Crystal record: Ti3Si3CN5 (P3m1)

This crystal was built from Ti3Cr3CN5 (P3m1; itself made from TiN by substitution) by replacing Cr by Si.

r2SCAN: meta-GGA DFT (VASP), gave the structure
HSE06: hybrid DFT (VASP), at the r2SCAN geometry
MACE-MPA-0: machine-learned potential, relaxed for itself

Computing times, on virtual CPUs of a shared Intel Xeon server
Method | k-points | One run
r2SCAN (VASP) | 13×13×2 | not given
r2SCAN (GPAW) | 13×13×2 | 3.4 min on 8 CPUs
TASK (VASP) | 13×13×2 | not given
HSE06 (VASP) | 12×12×2 | not given
MACE-MPA-0 | n/a | under 1 s on 1 CPU
One run is the wall time to compute the 12-atom cell from scratch, at fixed geometry with those k-points, plus any analysis of its bands, orbitals and charges, which differs between methods. HSE06 (VASP) takes its exact exchange from every second k-point along each axis.

An atom moved by 1.1 Å as the cell relaxed, so its bonds may not be those that it was built with. A machine-learned potential finds that this structure, once disturbed, distorts and gains at least 143 meV per atom. The formation energy's elemental references include diamond-cubic C. HSE06 tends to make a metal's bands too wide and its moments too large, so a GGA is often nearer to measurement. The density of states is a broadened average over interpolated bands, and can be 20% or more from the value at the Fermi level itself.

The crystal is trigonal, P3m1 (No. 156), with a = 2.903 Å, c = 16.731 Å. Its sites are C 1b (1/3, 2/3, 0.3853); N 1c (2/3, 1/3, 0.0764), 1a (0, 0, 0.2258), 1c (2/3, 1/3, 0.6612), 1a (0, 0, 0.7946), 1b (1/3, 2/3, 0.9147); Ti 1a (0, 0, 0.0061), 1b (1/3, 2/3, 0.1501), 1c (2/3, 1/3, 0.3005); Si 1a (0, 0, 0.4411), 1b (1/3, 2/3, 0.6912), 1c (2/3, 1/3, 0.8529).

Property | Method and value
Formation energy (eV/atom) | r2SCAN gives −1.002, MACE-MPA-0 gives −0.855
Volume per atom (Å³) | r2SCAN gives 10.17, MACE-MPA-0 gives 10.42
Density of states within 0.4 eV of E_F (states/eV per atom) | r2SCAN gives 0.26, HSE06 gives 0.21

It has no band gap in r2SCAN, and the states at the Fermi level are mainly Ti d. It has none in HSE06 either.

At 0 K, MACE-MPA-0 finds it unstable, with imaginary vibration at the zone centre (down to 85i cm⁻¹).